Computed properties of CoCuSbAs (P3m1)

The starting structure is that of NiAs (P6_3/mmc), with half of the As replaced by Sb and Ni replaced by equal parts of Co and Cu in one ordered arrangement.

The geometry is from PBEsol (VASP, 500 eV cutoff) under symmetry constraints. Values from the machine-learned potential MACE-MPA-0 follow a separate relaxation.

Computing times, on virtual CPUs of a shared server
Method | k-points | One run
PBEsol (VASP) | 12×12×8 | 4.5 min on 1 CPU
MACE-MPA-0 | n/a | under 1 s on 1 CPU
One run is the wall time to compute the 4-atom cell from scratch, at fixed geometry with those k-points, plus any analysis of its bands, orbitals and charges, which differs between methods.

The density of states is a broadened average over interpolated bands, and can be 20% or more from the value at the Fermi level itself. The properties listed below are for a state with no moment on Co. The Fermi velocity is from interpolated bands, which at times puts it 10 to 20% too low.

The crystal is trigonal (P3m1). Its primitive cell in POSCAR format:
CoCuSbAs
1.0
3.8161 0 0
-1.908 3.3048 0
0 0 5.0737
Co Cu As Sb
1 1 1 1
Direct
0 0 0.982
0 0 0.5058
0.6667 0.3333 0.789
0.3333 0.6667 0.2232

Property | PBEsol | MACE-MPA-0
Formation energy (eV/atom) | −0.111 | −0.090
Volume per atom (Å³) | 16.00 | 16.53
Bulk modulus (GPa) | n/a | 102
Density of states at E_F (states/eV per atom) | 0.66 | n/a
Highest phonon at Γ (cm⁻¹) | 259 | 227
Mean Fermi velocity (10⁵ m/s) | 4.6 | n/a

It has no band gap in PBEsol.

At 0 K, PBEsol finds no imaginary vibration at the zone centre.